Relaxed structures: Rh2CuGe

In Rh2CuGe, every Ge atom was replaced by Ga or Sn. Each began in the structure of Rh2CuGe, and the atoms and the lattice relaxed within its symmetry.

Rh2CuGe (Fm-3m), relaxed in LDA (ABINIT):
{"group": "Fm-3m", "cell": {"a": 5.864}, "sites": [["Cu", "4a", 0, 0, 0], ["Ge", "4b", 0, 0, 0.5], ["Rh", "8c", 0.25, 0.25, 0.25]]}

Rh2CuGe (Fm-3m), relaxed in mBEEF (VASP):
{"group": "Fm-3m", "cell": {"a": 5.898}, "sites": [["Cu", "4a", 0, 0, 0], ["Ge", "4b", 0, 0, 0.5], ["Rh", "8c", 0.25, 0.25, 0.25]]}

Rh2CuGa (Fm-3m), relaxed in r2SCAN (VASP):
{"group": "Fm-3m", "cell": {"a": 5.942}, "sites": [["Cu", "4a", 0, 0, 0], ["Ga", "4b", 0, 0, 0.5], ["Rh", "8c", 0.25, 0.25, 0.25]]}

Rh2CuGa (Fm-3m), relaxed in PBEsol (VASP):
{"group": "Fm-3m", "cell": {"a": 5.916}, "sites": [["Cu", "4a", 0, 0, 0], ["Ga", "4b", 0, 0, 0.5], ["Rh", "8c", 0.25, 0.25, 0.25]]}

Rh2CuGa (Fm-3m), relaxed in LDA (ABINIT):
{"group": "Fm-3m", "cell": {"a": 5.862}, "sites": [["Cu", "4a", 0, 0, 0], ["Ga", "4b", 0, 0, 0.5], ["Rh", "8c", 0.25, 0.25, 0.25]]}

Rh2CuGa (Fm-3m), relaxed in mBEEF (VASP):
{"group": "Fm-3m", "cell": {"a": 5.907}, "sites": [["Cu", "4a", 0, 0, 0], ["Ga", "4b", 0, 0, 0.5], ["Rh", "8c", 0.25, 0.25, 0.25]]}

Rh2CuSn (Fm-3m), relaxed in LDA (ABINIT):
{"group": "Fm-3m", "cell": {"a": 6.08}, "sites": [["Cu", "4a", 0, 0, 0], ["Rh", "8c", 0.25, 0.25, 0.25], ["Sn", "4b", 0, 0, 0.5]]}

Rh2CuSn (Fm-3m), relaxed in mBEEF (VASP):
{"group": "Fm-3m", "cell": {"a": 6.127}, "sites": [["Cu", "4a", 0, 0, 0], ["Rh", "8c", 0.25, 0.25, 0.25], ["Sn", "4b", 0, 0, 0.5]]}

Rh2CuSn (Fm-3m), held on the lattice of Rh2CuGe, relaxed in r2SCAN (VASP):
{"group": "Fm-3m", "cell": {"a": 5.938}, "sites": [["Cu", "4a", 0, 0, 0], ["Rh", "8c", 0.25, 0.25, 0.25], ["Sn", "4b", 0, 0, 0.5]]}

Rh2CuSn (Fm-3m), held on the lattice of Rh2CuGe, relaxed in PBEsol (VASP):
{"group": "Fm-3m", "cell": {"a": 5.912}, "sites": [["Cu", "4a", 0, 0, 0], ["Rh", "8c", 0.25, 0.25, 0.25], ["Sn", "4b", 0, 0, 0.5]]}

Rh2CuSn (Fm-3m), held on the lattice of Rh2CuGe, relaxed in LDA (ABINIT):
{"group": "Fm-3m", "cell": {"a": 5.864}, "sites": [["Cu", "4a", 0, 0, 0], ["Rh", "8c", 0.25, 0.25, 0.25], ["Sn", "4b", 0, 0, 0.5]]}

Rh2CuSn (Fm-3m), held on the lattice of Rh2CuGe, relaxed in mBEEF (VASP):
{"group": "Fm-3m", "cell": {"a": 5.898}, "sites": [["Cu", "4a", 0, 0, 0], ["Rh", "8c", 0.25, 0.25, 0.25], ["Sn", "4b", 0, 0, 0.5]]}
